Relaxed structures: NaCrO2

A uniaxial stress strained NaCrO2 along [1-100]. Positive strain is tensile. Indices refer to the conventional cell of the ordered crystal (R-3m). The atoms and the rest of the lattice relaxed, so that the only stress is the imposed one.

NaCrO2 (R-3m), spin-polarized, not the ground state, relaxed in LDA (CP2K):
{"group": "R-3m", "cell": {"a": 2.943, "c": 15.493}, "sites": [["Cr", "3a", 0, 0, 0], ["Na", "3b", 0, 0, 0.5], ["O", "6c", 0, 0, 0.2674]]}

NaCrO2 (R-3m), -1% uniaxial strain along [1-100], spin-polarized, not the ground state, relaxed in PBEsol (VASP):
{"group": "C2/m", "cell": {"a": 5.12, "b": 2.993, "c": 5.545, "beta": 108.1}, "sites": [["Cr", "2a", 0, 0, 0], ["Na", "2d", 0, 0.5, 0.5], ["O", "4i", 0.2317, 0.5, 0.1957]]}

NaCrO2 (R-3m), -1% uniaxial strain along [1-100], spin-polarized, not the ground state, relaxed in LDA (CP2K):
{"group": "C2/m", "cell": {"a": 5.047, "b": 2.95, "c": 5.449, "beta": 108.19}, "sites": [["Cr", "2a", 0, 0, 0], ["Na", "2d", 0, 0.5, 0.5], ["O", "4i", 0.2326, 0.5, 0.1982]]}

NaCrO2 (R-3m), -2% uniaxial strain along [1-100], spin-polarized, not the ground state, relaxed in PBEsol (VASP):
{"group": "C2/m", "cell": {"a": 5.069, "b": 3.001, "c": 5.558, "beta": 108.08}, "sites": [["Cr", "2a", 0, 0, 0], ["Na", "2d", 0, 0.5, 0.5], ["O", "4i", 0.2317, 0.5, 0.1961]]}

NaCrO2 (R-3m), -2% uniaxial strain along [1-100], spin-polarized, not the ground state, relaxed in LDA (CP2K):
{"group": "C2/m", "cell": {"a": 4.996, "b": 2.958, "c": 5.462, "beta": 108.18}, "sites": [["Cr", "2a", 0, 0, 0], ["Na", "2d", 0, 0.5, 0.5], ["O", "4i", 0.2327, 0.5, 0.1986]]}

NaCrO2 (R-3m), -3% uniaxial strain along [1-100], spin-polarized, not the ground state, relaxed in PBEsol (VASP):
{"group": "C2/m", "cell": {"a": 5.017, "b": 3.009, "c": 5.571, "beta": 108.08}, "sites": [["Cr", "2a", 0, 0, 0], ["Na", "2d", 0, 0.5, 0.5], ["O", "4i", 0.2317, 0.5, 0.1965]]}

NaCrO2 (R-3m), -3% uniaxial strain along [1-100], spin-polarized, not the ground state, relaxed in LDA (CP2K):
{"group": "C2/m", "cell": {"a": 4.945, "b": 2.966, "c": 5.476, "beta": 108.21}, "sites": [["Cr", "2a", 0, 0, 0], ["Na", "2d", 0, 0.5, 0.5], ["O", "4i", 0.2326, 0.5, 0.1991]]}

NaCrO2 (R-3m), -3% uniaxial strain along [1-100], other dimensions held, spin-polarized, not the ground state, relaxed in PBEsol (VASP):
{"group": "C2/m", "cell": {"a": 5.017, "b": 2.986, "c": 5.518, "beta": 107.64}, "sites": [["Cr", "2a", 0, 0, 0], ["Na", "2d", 0, 0.5, 0.5], ["O", "4i", 0.2309, 0.5, 0.1979]]}

NaCrO2 (R-3m), -3% uniaxial strain along [1-100], other dimensions held, spin-polarized, not the ground state, relaxed in LDA (CP2K):
{"group": "C2/m", "cell": {"a": 4.945, "b": 2.943, "c": 5.421, "beta": 107.7}, "sites": [["Cr", "2a", 0, 0, 0], ["Na", "2d", 0, 0.5, 0.5], ["O", "4i", 0.2318, 0.5, 0.2004]]}
